Hf2Zr4CO5 (P3m1)

Hf2Zr4CO5 was modelled from Hf2Zr4CN5 (P3m1; itself made from ZrN by substitution) by replacing N by O.

VASP relaxed the cell in PBEsol, with PBE PAW potentials (C, O, Zr_sv, Hf_pv), a 520 eV cutoff, Gaussian smearing of 0.1 eV. A copy was also relaxed with the machine-learned potential SevenNet-0.

Computing times, on virtual CPUs of a shared server
Method | k-points | One run
PBEsol (VASP) | 12×12×2 | 3.4 min on 2 CPUs
SevenNet-0 | n/a | under 1 s on 1 CPU
One run is the wall time to compute the 12-atom cell from scratch, at fixed geometry with those k-points, plus any analysis of its bands, orbitals and charges, which differs between methods.

A machine-learned potential finds that this structure, once disturbed, distorts and gains at least 159 meV per atom. The formation energy's elemental references include diamond-cubic C. The density of states is a broadened average over interpolated bands, and can be 20% or more from the value at the Fermi level itself.

The crystal is trigonal (P3m1). Its primitive cell in POSCAR format:
Hf2Zr4CO5
1.0
3.2274 0 0
-1.6137 2.795 0
0 0 15.6847
C O Zr Hf
1 5 4 2
Direct
0.6667 0.3333 0.3317
0 0 0.9953
0.3333 0.6667 0.1681
0 0 0.5113
0.3333 0.6667 0.6615
0.6667 0.3333 0.8322
0.6667 0.3333 0.0797
0.3333 0.6667 0.4144
0 0 0.7486
0.3333 0.6667 0.9146
0 0 0.255
0.6667 0.3333 0.5875

Property | PBEsol | SevenNet-0
Formation energy (eV/atom) | −2.248 | −2.126
Volume per atom (Å³) | 11.79 | 12.42
Density of states within 0.4 eV of E_F (states/eV per atom) | 0.41 | n/a

It has no band gap in PBEsol, and the states at the Fermi level are mainly Zr d and Hf d.

At 0 K, SevenNet-0 finds it unstable, with imaginary vibration at the zone centre (down to 29i cm⁻¹).